Tetragonal VZnSe2 from first principles

VZnSe2 was derived from VCoSe2 (P-4m2) by replacing Co by Mn, then replacing Mn by Zn.

Method
Structure relaxed by rVV10 in our DFT code. Also run on that structure: MS-B86bl (VASP) and LDA (VASP).

Computing times, on virtual CPUs of a shared AMD EPYC server
Method | k-points | One run
rVV10 (our DFT code) | 11×11×3 | 72 s on 1 CPU
LDA (VASP) | 11×11×3 | not given
MS-B86bl (VASP) | 11×11×3 | not given
HSE06+D3(BJ) (VASP) | 6×6×2 | not given
PBEsol+DMFT (w2dynamics) | 12×12×10 | not given
One run is the wall time to compute the 8-atom cell from scratch, at fixed geometry with those k-points, plus any analysis of its bands, orbitals and charges, which differs between methods. DMFT's k-points and times are for primitive cells, which can have fewer atoms, and one run covers its bands and all the iterations of its loop.

The cell's proportions changed by 30% as it relaxed. MS-B86bl is a meta-GGA “made simple”, meant for molecules on metals. The density of states is a broadened average over interpolated bands, and can be 20% or more from the value at the Fermi level itself. Bulk VZnSe2 was computed with one antiparallel order, which can lower its symmetry. At its relaxed geometry under rVV10, the parallel order ends within 15 meV per magnetic atom, so the true order is left open. The geometry comes from the rVV10 functional, which tends to make lattice constants too large, by up to about 3%.

Structure
Tetragonal, P-4m2 (No. 115), with a = 4.146 Å, c = 5.346 Å
V 1b (1/2, 1/2, 0)
Zn 1a (0, 0, 0)
Se 2g (1/2, 0, 0.279)

Properties
Property | Method and value
Formation energy (eV/atom) | rVV10 gives −0.280
Volume per atom (Å³) | rVV10 gives 22.98
Bulk modulus (GPa) | rVV10 gives 22
Density of states within 0.4 eV of E_F (states/eV per atom) | rVV10 gives 0.65, MS-B86bl gives 0.47, LDA gives 0.75
Shear modulus (GPa) | rVV10 gives 13

It has no band gap in rVV10, and the states at the Fermi level are mainly V d. r2SCAN+D3(BJ) in our DFT code has no result, as it relaxes the parent to another structure. r2SCAN+D3(BJ) in the program GPAW has no result, as it relaxes the parent to another structure. Dynamical mean-field theory (PBEsol+DMFT in w2dynamics; U = 4.9 eV and J = 0.64 eV on V d; a static U of 3 eV on Se p) describes the paramagnet at 600 K. Such results depend on U and J, and some true Mott insulators stay metals. The paramagnet is a bad metal, in which d electrons of V scatter too strongly to form quasiparticles, so it has no mass enhancement. It has unscreened d moments of up to 2.8 μB.

Stability
At 0 K, rVV10 finds no imaginary vibration at the zone centre.